Crystal record: Hf2Zr2TiO10 (R3m)

The starting structure is that of HfO2 (Fm-3m), with 2/5 of the Hf replaced by Zr and 1/5 of the Hf replaced by Ti in one ordered arrangement.

VASP relaxed the cell in r2SCAN, with PBE PAW potentials (O, Ti_sv, Zr_sv, Hf_pv), a 520 eV cutoff, Gaussian smearing of 0.1 eV. A copy was also relaxed with PBEsol (VASP) and the machine-learned potential MACE-MPA-0.

Computing times, on virtual CPUs of a shared Intel Xeon server
Method | k-points | One run
r2SCAN (VASP) | 8×8×8 | not given
PBEsol (VASP) | 8×8×8 | not given
MACE-MPA-0 | n/a | under 1 s on 1 CPU
PBEsol+DMFT (w2dynamics) | 12×12×12 | 20 min on 8 CPUs
One run is the wall time to compute the 15-atom cell from scratch, at fixed geometry with those k-points, plus any analysis of its bands, orbitals and charges, which differs between methods. DMFT's k-points and times are for primitive cells, which can have fewer atoms, and one run covers its bands and all the iterations of its loop.

A machine-learned potential finds that this structure, once disturbed, distorts and gains at least 85 meV per atom.

Trigonal, R3m (No. 160, hexagonal axes), with a = 3.558 Å, c = 43.116 Å
O 3a (0, 0, 0.9517), 3a (0, 0, 0.6527), 3a (0, 0, 0.5495), 3a (0, 0, 0.2499), 3a (0, 0, 0.1484), 3a (0, 0, 0.8492), 3a (0, 0, 0.7471), 3a (0, 0, 0.4467), 3a (0, 0, 0.3528), 3a (0, 0, 0.0521)
Ti 3a (0, 0, 0.3996)
Zr 3a (0, 0, 0.6008), 3a (0, 0, 0.7974)
Hf 3a (0, 0, 0.0028), 3a (0, 0, 0.1993)

Band gap (eV): r2SCAN gives 2.41, PBEsol gives 2.01
Formation energy (eV/atom): r2SCAN gives −3.645, PBEsol gives −3.429, MACE-MPA-0 gives −3.423
Volume per atom (Å³): r2SCAN gives 10.51, PBEsol gives 10.38, MACE-MPA-0 gives 10.81
Harmonic-mean electron mass (m_e): r2SCAN gives 3.550, PBEsol gives 3.032
Harmonic-mean hole mass (m_e): r2SCAN gives 0.83, PBEsol gives 0.82

In r2SCAN the gap is indirect; the valence edge is mainly O p; the conduction edge is mainly Ti d. Dynamical mean-field theory (PBEsol+DMFT in w2dynamics; U = 4.6 eV and J = 0.57 eV on Ti d; a static U of 8 eV on O p) describes the paramagnet at 600 K. Such results depend on U and J, and a gap is typically 0.6 eV off. The paramagnet is an insulator, whose states are 1% Ti d just below the gap and 92% just above. It has a gap of about 3.2 eV and no large unscreened d moment.

At 0 K, MACE-MPA-0 finds it unstable, with imaginary vibration at the zone centre (down to 101i cm⁻¹).